Orthorhombic Zr8C3N5 from first principles

The starting structure is that of ZrN (Fm-3m), with 3/8 of the N replaced by C in one ordered arrangement.

How was it computed?
Quantum ESPRESSO relaxed the cell in PBE, with GBRV 1.5 ultrasoft PBE pseudopotentials, cutoffs of 40 Ry for the orbitals and 320 Ry for the density, and Gaussian smearing of 0.1 eV. A copy was also relaxed with the machine-learned potential PET-OMAD-S.

Computing times, on virtual CPUs of a shared server
Method | k-points | One run
PBE (Quantum ESPRESSO) | 6×6×5 | 2.8 min on 8 CPUs
rSCAN (VASP) | 6×6×5 | not given
PET-OMAD-S | n/a | under 1 s on 1 CPU
One run is the wall time to compute the 16-atom cell from scratch, at fixed geometry with those k-points, plus any analysis of its bands, orbitals and charges, which differs between methods.

The density of states is a broadened average over interpolated bands, and can be 20% or more from the value at the Fermi level itself. The formation energy's elemental references include diamond-cubic C.

Where are the atoms?
data_Zr8C3N5
_symmetry_space_group_name_H-M 'Cmm2'
_symmetry_Int_Tables_number 35
_cell_length_a 6.569
_cell_length_b 9.258
_cell_length_c 6.567
_cell_angle_alpha 90
_cell_angle_beta 90
_cell_angle_gamma 90
loop_
_atom_site_label
_atom_site_fract_x
_atom_site_fract_y
_atom_site_fract_z
C1 0 0.5 0.2468
C2 0.25 0.25 0.502
N1 0.25 0.25 0.9982
N2 0 0 0.7537
N3 0 0.5 0.754
N4 0 0 0.2451
Zr1 0.2514 0 0.4982
Zr2 0 0.248 0.7462
Zr3 0.2524 0 0.0027
Zr4 0 0.2518 0.2528

What does the calculation predict?
Method | Formation energy (eV/atom) | Bulk modulus (GPa) | Density of states within 0.4 eV of E_F (states/eV per atom)
PBE | −1.494 | n/a | 0.26
PET-OMAD-S | −1.638 | 232 | n/a

What is known of its stability?
At 0 K, PET-OMAD-S finds no imaginary vibration at the zone centre.